Crystal record: La3VO7 (Cmcm)

The starting structure is that of Gd3RuO7 (Cmcm), with Ru replaced by V, and Gd replaced by La.

Method
VASP relaxed the atoms and the lattice in PBE+U, with PBE PAW potentials (O, V_pv, La), a 520 eV cutoff, Gaussian smearing of 0.05 eV, U = 3.25 eV on V d and 4×4×3 k-points along the computed cell's own vectors. r2SCAN was run once at that geometry, with no U, from the same starting spins. The spins are collinear and spin–orbit coupling is left out, so no moment has an orbital part. An atom's moment is the part within a sphere round it, so the atoms' moments needn't add up to the cell's.

Computing times, on virtual CPUs of a shared Intel Xeon server
Method | k-points | Work | Runs | Total CPU time
PBE+U (VASP) | 4×4×3 | 1 cell of 22 atoms, relaxed | 3 | 2.7 h
r2SCAN (VASP) | 4×4×3 | 1 cell of 22 atoms, fixed geometry | 1 | 3.5 h
A total includes any relaxation, mostly from another method's geometry, and further runs for band edges, spin states, other properties or references, whose cells and meshes can differ.

A machine-learned potential finds that the relaxed structure, once disturbed, distorts and gains about 16 meV per atom or more. The PBE+U formation energy is against the pure elements, each relaxed by the same method but with no U on V. It includes the fitted corrections of Wang et al. (2021) that the Materials Project uses: −0.687 eV for each O and −1.700 eV for each V. In a test on known compounds, such values lay typically 0.05 eV per atom from measured enthalpies, and over 0.18 in one case of ten. It doesn't show whether the crystal is stable against other compounds.

Results
Property | Method and value
Net spin moment of the 22-atom cell | PBE+U gives 0.00 μB, r2SCAN gives 0.00 μB
Formation energy | PBE+U gives −3.464 eV/atom
Volume | PBE+U gives 14.40 Å³ per atom

In PBE+U the state given has no atom with a moment of 0.1 μB or more, and a gap at the computed k-points. Its spins started with sizes of 3 μB on V. The crystal was first relaxed from a start with parallel spins, and one other pattern of signs was then tried at that geometry. That ended with much the same moments as the first. An order that wasn't tried may lie lower. The relaxation kept the symmetry of the atoms and their starting spins. Any distortions of under 0.02 Å were then averaged out.

Structure
The crystal is orthorhombic (Cmcm). Its 22-atom cell in extended XYZ format, in Å:
22
Lattice="5.5871 -3.7112 0 5.5871 3.7112 0 0 0 7.6397" pbc="T T T"
O 5.587 0.477 5.73
O 5.587 -0.477 1.91
O 9.715 -0.234 5.73
O 1.459 0.234 1.91
O 1.459 -0.234 5.73
O 9.715 0.234 1.91
O 6.936 -1.319 7.355
O 4.239 1.319 3.535
O 4.239 -1.319 7.355
O 6.936 1.319 3.535
O 6.936 -1.319 4.105
O 4.239 1.319 0.285
O 6.936 1.319 0.285
O 4.239 -1.319 4.105
V 5.587 0 3.82
V 5.587 0 0
La 3.163 1.345 5.73
La 8.012 -1.345 1.91
La 8.012 1.345 5.73
La 3.163 -1.345 1.91
La 0 0 3.82
La 0 0 0

Spin moments in μB, in the same order of atoms:
PBE+U: 0.00 0.00 0.00 0.00 0.00 0.00 0.00 0.00 0.00 0.00 0.00 0.00 0.00 0.00 0.00 0.00 0.00 0.00 0.00 0.00 0.00 0.00
r2SCAN: 0.00 0.00 0.00 0.00 0.00 0.00 0.00 0.00 0.00 0.00 0.00 0.00 0.00 0.00 0.00 0.00 0.00 0.00 0.00 0.00 0.00 0.00